Relaxed structures: Sn2Si2CGe3

Hydrostatic pressure was applied to Sn2Si2CGe3. The atoms and the lattice relaxed at each pressure.

Sn2Si2CGe3 (R3m), unstable to distortion according to a learned potential, relaxed in r2SCAN (VASP):
{"group": "R3m", "cell": {"a": 3.948, "c": 39.206}, "sites": [["C", "3a", 0, 0, 0.8177], ["Ge", "3a", 0, 0, 0.0663], ["Ge", "3a", 0, 0, 0.3052], ["Ge", "3a", 0, 0, 0.5579], ["Si", "3a", 0, 0, 0.2445], ["Si", "3a", 0, 0, 0.4967], ["Sn", "3a", 0, 0, 0.0002], ["Sn", "3a", 0, 0, 0.7615]]}

Sn2Si2CGe3 (R3m), unstable to distortion according to a learned potential, relaxed in PBEsol (VASP):
{"group": "R3m", "cell": {"a": 3.916, "c": 39.319}, "sites": [["C", "3a", 0, 0, 0.1816], ["Ge", "3a", 0, 0, 0.4428], ["Ge", "3a", 0, 0, 0.6954], ["Ge", "3a", 0, 0, 0.9337], ["Si", "3a", 0, 0, 0.5038], ["Si", "3a", 0, 0, 0.756], ["Sn", "3a", 0, 0, 0.2373], ["Sn", "3a", 0, 0, 0.9995]]}

Sn2Si2CGe3 (R3m), unstable to distortion according to a learned potential, relaxed in SCAN (VASP):
{"group": "R3m", "cell": {"a": 3.942, "c": 39.299}, "sites": [["C", "3a", 0, 0, 0.8178], ["Ge", "3a", 0, 0, 0.0662], ["Ge", "3a", 0, 0, 0.3051], ["Ge", "3a", 0, 0, 0.5578], ["Si", "3a", 0, 0, 0.2445], ["Si", "3a", 0, 0, 0.4967], ["Sn", "3a", 0, 0, 0.0002], ["Sn", "3a", 0, 0, 0.7616]]}

Sn2Si2CGe3 (R3m), at 1 GPa, relaxed in r2SCAN (VASP):
{"group": "R3m", "cell": {"a": 3.928, "c": 39.082}, "sites": [["C", "3a", 0, 0, 0.8178], ["Ge", "3a", 0, 0, 0.0663], ["Ge", "3a", 0, 0, 0.3051], ["Ge", "3a", 0, 0, 0.5578], ["Si", "3a", 0, 0, 0.2444], ["Si", "3a", 0, 0, 0.4967], ["Sn", "3a", 0, 0, 0.0002], ["Sn", "3a", 0, 0, 0.7616]]}

Sn2Si2CGe3 (R3m), at 1 GPa, relaxed in PBEsol (VASP):
{"group": "R3m", "cell": {"a": 3.894, "c": 39.202}, "sites": [["C", "3a", 0, 0, 0.8186], ["Ge", "3a", 0, 0, 0.0663], ["Ge", "3a", 0, 0, 0.3044], ["Ge", "3a", 0, 0, 0.5571], ["Si", "3a", 0, 0, 0.244], ["Si", "3a", 0, 0, 0.4962], ["Sn", "3a", 0, 0, 0.0006], ["Sn", "3a", 0, 0, 0.7628]]}

Sn2Si2CGe3 (R3m), at 2 GPa, relaxed in r2SCAN (VASP):
{"group": "R3m", "cell": {"a": 3.908, "c": 38.965}, "sites": [["C", "3a", 0, 0, 0.818], ["Ge", "3a", 0, 0, 0.0662], ["Ge", "3a", 0, 0, 0.3049], ["Ge", "3a", 0, 0, 0.5577], ["Si", "3a", 0, 0, 0.2444], ["Si", "3a", 0, 0, 0.4967], ["Sn", "3a", 0, 0, 0.0003], ["Sn", "3a", 0, 0, 0.7618]]}

Sn2Si2CGe3 (R3m), at 2 GPa, relaxed in PBEsol (VASP):
{"group": "R3m", "cell": {"a": 3.872, "c": 39.095}, "sites": [["C", "3a", 0, 0, 0.1812], ["Ge", "3a", 0, 0, 0.443], ["Ge", "3a", 0, 0, 0.6957], ["Ge", "3a", 0, 0, 0.9338], ["Si", "3a", 0, 0, 0.5039], ["Si", "3a", 0, 0, 0.7561], ["Sn", "3a", 0, 0, 0.237], ["Sn", "3a", 0, 0, 0.9993]]}

Sn2Si2CGe3 (R3m), at 3 GPa, relaxed in r2SCAN (VASP):
{"group": "R3m", "cell": {"a": 3.889, "c": 38.861}, "sites": [["C", "3a", 0, 0, 0.1818], ["Ge", "3a", 0, 0, 0.4424], ["Ge", "3a", 0, 0, 0.6952], ["Ge", "3a", 0, 0, 0.9338], ["Si", "3a", 0, 0, 0.5033], ["Si", "3a", 0, 0, 0.7557], ["Sn", "3a", 0, 0, 0.2381], ["Sn", "3a", 0, 0, 0.9996]]}

Sn2Si2CGe3 (R3m), at 3 GPa, relaxed in PBEsol (VASP):
{"group": "R3m", "cell": {"a": 3.852, "c": 38.999}, "sites": [["C", "3a", 0, 0, 0.181], ["Ge", "3a", 0, 0, 0.4432], ["Ge", "3a", 0, 0, 0.6959], ["Ge", "3a", 0, 0, 0.9338], ["Si", "3a", 0, 0, 0.5039], ["Si", "3a", 0, 0, 0.7562], ["Sn", "3a", 0, 0, 0.2368], ["Sn", "3a", 0, 0, 0.9992]]}

Sn2Si2CGe3 (R3m), at 3 GPa, relaxed in SCAN (VASP):
{"group": "R3m", "cell": {"a": 3.883, "c": 38.962}, "sites": [["C", "3a", 0, 0, 0.8183], ["Ge", "3a", 0, 0, 0.066], ["Ge", "3a", 0, 0, 0.3048], ["Ge", "3a", 0, 0, 0.5576], ["Si", "3a", 0, 0, 0.2443], ["Si", "3a", 0, 0, 0.4966], ["Sn", "3a", 0, 0, 0.0004], ["Sn", "3a", 0, 0, 0.7619]]}
